Relaxed structures: Ba3SiO5

In Ba3SiO5, a fraction x of the Si atoms was replaced by Ge. Every composition used one cell of 18 atoms with 2 of these sites, and the atoms and the lattice relaxed.

Ba3SiO5 (I4/mcm), relaxed in PBEsol (VASP):
{"group": "I4/mcm", "cell": {"a": 7.276, "c": 11.266}, "sites": [["Ba", "4a", 0, 0, 0.25], ["Ba", "8h", 0.1812, 0.3188, 0], ["O", "4c", 0, 0, 0], ["O", "16l", 0.1283, 0.3717, 0.338], ["Si", "4b", 0, 0.5, 0.25]]}

Ba3GeO5 (I4/mcm), relaxed in PBEsol (VASP):
{"group": "I4/mcm", "cell": {"a": 7.296, "c": 11.618}, "sites": [["Ba", "4a", 0, 0, 0.25], ["Ba", "8h", 0.1804, 0.3196, 0], ["Ge", "4b", 0, 0.5, 0.25], ["O", "4c", 0, 0, 0], ["O", "16l", 0.1357, 0.3643, 0.3432]]}
